Crystal record: Mn3Co3S2O4 (C2/m)

This crystal was derived from MnCoS2 (P-3m1; itself made from MnTe by substitution) by replacing 66.7% of the S by O in an ordered pattern.

Method
We optimised the atoms and lattice with plane-wave PBEsol in VASP, keeping the symmetry. We then ran r2SCAN (GPAW) on the result.

Computing times, on virtual CPUs of a shared server
Method | k-points | One run
PBEsol (VASP) | 6×7×7 | not given
r2SCAN (GPAW) | 6×7×7 | 41 min on 8 CPUs
One run is the wall time to compute the 12-atom cell from scratch, at fixed geometry with those k-points, plus any analysis of its bands, orbitals and charges, which differs between methods.

The cell's proportions changed by 22% as it relaxed. A machine-learned potential finds that this structure, once disturbed, distorts and gains at least 68 meV per atom. The density of states is a broadened average over interpolated bands, and can be 20% or more from the value at the Fermi level itself. The formation energy's elemental references include antiferromagnetic fcc Mn and the S8 molecule. Bulk Mn3Co3S2O4 was computed with parallel spins. At its relaxed geometry under PBEsol, one antiparallel start ends within 15 meV per magnetic atom, so the true order is left open.

Structure
data_Mn3Co3S2O4
_symmetry_space_group_name_H-M 'C2/m'
_symmetry_Int_Tables_number 12
_cell_length_a 5.29
_cell_length_b 8.53
_cell_length_c 5.427
_cell_angle_alpha 90
_cell_angle_beta 99.73
_cell_angle_gamma 90
loop_
_atom_site_label
_atom_site_fract_x
_atom_site_fract_y
_atom_site_fract_z
S1 0.3481 0 0.2892
O1 0.3593 0.3384 0.1959
Mn1 0 0.3407 0
Mn2 0 0 0
Co1 0 0.2951 0.5
Co2 0 0 0.5

Properties
Method | Formation energy (eV/atom) | Spin moment per atom (μB) | Volume per atom (Å³) | Density of states within 0.4 eV of E_F (states/eV per atom)
PBEsol | −0.740 | 0.94 | 10.06 | 0.80
r2SCAN | n/a | 1.20 | n/a | 0.57

It has no band gap in PBEsol, and the states at the Fermi level are mainly Co d and Mn d. In GPAW, PBEsol gives a formation energy of −0.673 eV/atom.